Relaxed structures: RbEuS2

Films of RbEuS2 with (11-20) faces were cut to different thicknesses. Each has the bulk's composition, and bare surfaces. The in-plane lattice was held at the bulk's, and all atoms relaxed.

The (11-20) surface of RbEuS2 (R-3m), 4.1 Å film, spin-polarized, relaxed in PBEsol:
8
Lattice="7.8847 0.0001 0 -2.1626 6.8173 0 0 0 15.0647" pbc="T T F"
Rb -1.081 3.409 6.303
S 1.81 1.546 6.54
S 3.912 5.271 6.54
Eu 3.942 0 6.982
Eu 2.861 3.409 8.083
S 4.993 1.863 8.525
S 0.729 4.955 8.525
Rb 0 0 8.761

The (11-20) surface of RbEuS2 (R-3m), 6.2 Å film, spin-polarized, relaxed in PBEsol:
12
Lattice="7.8847 0.0001 0 -2.1626 6.8173 0 0 0 17.1294" pbc="T T F"
Rb -1.081 3.409 6.319
S 1.942 1.749 6.524
S 3.78 5.069 6.524
Eu 3.942 0 6.752
Rb 0 0 8.565
S 5.097 1.667 8.565
Eu 2.861 3.409 8.565
S 0.625 5.15 8.565
Eu 3.942 0 10.377
S 1.942 1.749 10.605
S 3.78 5.069 10.605
Rb -1.081 3.409 10.811

The (11-20) surface of RbEuS2 (R-3m), 8.3 Å film, spin-polarized, relaxed in PBEsol:
16
Lattice="7.8847 0.0001 0 -2.1626 6.8173 0 0 0 19.1941" pbc="T T F"
Rb -1.081 3.409 6.347
S 1.932 1.73 6.498
S 3.79 5.088 6.498
Eu 3.942 0 6.791
Rb 0 0 8.482
Eu 2.861 3.409 8.457
S 5.026 1.631 8.573
S 0.696 5.187 8.573
S 1.778 1.778 10.621
S 3.944 5.04 10.621
Eu 3.942 0 10.738
Rb -1.081 3.409 10.712
Eu 2.861 3.409 12.403
S 4.871 1.679 12.696
S 0.851 5.138 12.696
Rb 0 0 12.847
